Relaxed structures: CoNi3Ge2Si2

One point defect at a time was put into CoNi3Ge2Si2: Si vacancy (10-fold site); H interstitial. The perfect cell has 32 atoms. Its lattice was held, and the atoms relaxed.

A neutral Si vacancy (10-fold site) in CoNi3Ge2Si2 (Amm2), 32-atom cell, relaxed in r2SCAN:
{"group": "Imm2", "cell": {"a": 6.302, "b": 12.9, "c": 9.461}, "sites": [["Co", "2a", 0, 0, 0.9398], ["Co", "2b", 0, 0.5, 0.9208], ["Co", "4d", 0, 0.2357, 0.9194], ["Ge", "8e", 0.2389, 0.1148, 0.825], ["Ge", "8e", 0.2401, 0.3716, 0.8326], ["Ni", "2a", 0, 0, 0.4174], ["Ni", "2b", 0, 0.5, 0.4252], ["Ni", "4d", 0, 0.2493, 0.4199], ["Ni", "8e", 0.2236, 0.3654, 0.0793], ["Ni", "8e", 0.2297, 0.3718, 0.5817], ["Si", "2a", 0, 0, 0.1706], ["Si", "2b", 0, 0.5, 0.1618], ["Si", "2b", 0, 0.5, 0.6731], ["Si", "4d", 0, 0.2383, 0.6674], ["Si", "4d", 0, 0.2405, 0.1672]]}

A neutral Si vacancy (10-fold site) in CoNi3Ge2Si2 (Amm2), 32-atom cell, relaxed in PBEsol:
{"group": "Imm2", "cell": {"a": 6.269, "b": 12.837, "c": 9.484}, "sites": [["Co", "2a", 0, 0, 0.9406], ["Co", "2b", 0, 0.5, 0.9205], ["Co", "4d", 0, 0.237, 0.9204], ["Ge", "8e", 0.239, 0.1152, 0.8251], ["Ge", "8e", 0.2415, 0.3715, 0.8324], ["Ni", "2a", 0, 0, 0.4201], ["Ni", "2b", 0, 0.5, 0.4258], ["Ni", "4d", 0, 0.251, 0.4199], ["Ni", "8e", 0.2309, 0.3683, 0.0784], ["Ni", "8e", 0.2319, 0.3724, 0.5816], ["Si", "2a", 0, 0, 0.1716], ["Si", "2b", 0, 0.5, 0.1611], ["Si", "2b", 0, 0.5, 0.6729], ["Si", "4d", 0, 0.2401, 0.6672], ["Si", "4d", 0, 0.244, 0.1664]]}

A neutral H interstitial in CoNi3Ge2Si2 (Amm2), 32-atom cell, relaxed in r2SCAN:
{"group": "Imm2", "cell": {"a": 6.302, "b": 12.9, "c": 9.461}, "sites": [["Co", "4d", 0, 0.119, 0.9327], ["Co", "4d", 0, 0.3762, 0.9289], ["Ge", "4c", 0.246, 0.5, 0.333], ["Ge", "4c", 0.2465, 0.5, 0.8362], ["Ge", "8e", 0.241, 0.2491, 0.8396], ["H", "2a", 0, 0, 0.0218], ["Ni", "4c", 0.2348, 0.5, 0.587], ["Ni", "4c", 0.2427, 0, 0.5852], ["Ni", "4d", 0, 0.1263, 0.4285], ["Ni", "4d", 0, 0.3742, 0.4279], ["Ni", "8e", 0.2436, 0.2499, 0.5883], ["Si", "4d", 0, 0.124, 0.6764], ["Si", "4d", 0, 0.131, 0.1757], ["Si", "4d", 0, 0.3737, 0.6778], ["Si", "4d", 0, 0.3746, 0.1696]]}

A neutral H interstitial in CoNi3Ge2Si2 (Amm2), 32-atom cell, relaxed in PBEsol:
{"group": "Imm2", "cell": {"a": 6.269, "b": 12.837, "c": 9.484}, "sites": [["Co", "4d", 0, 0.1197, 0.9328], ["Co", "4d", 0, 0.3762, 0.9289], ["Ge", "4c", 0.2458, 0.5, 0.3335], ["Ge", "4c", 0.247, 0.5, 0.8366], ["Ge", "8e", 0.242, 0.2491, 0.8397], ["H", "2a", 0, 0, 0.0179], ["Ni", "4c", 0.2341, 0.5, 0.587], ["Ni", "4c", 0.2428, 0, 0.5852], ["Ni", "4d", 0, 0.1263, 0.4293], ["Ni", "4d", 0, 0.3739, 0.4289], ["Ni", "8e", 0.2445, 0.2497, 0.5881], ["Si", "4d", 0, 0.1241, 0.6763], ["Si", "4d", 0, 0.1297, 0.1753], ["Si", "4d", 0, 0.3732, 0.6778], ["Si", "4d", 0, 0.3746, 0.1695]]}
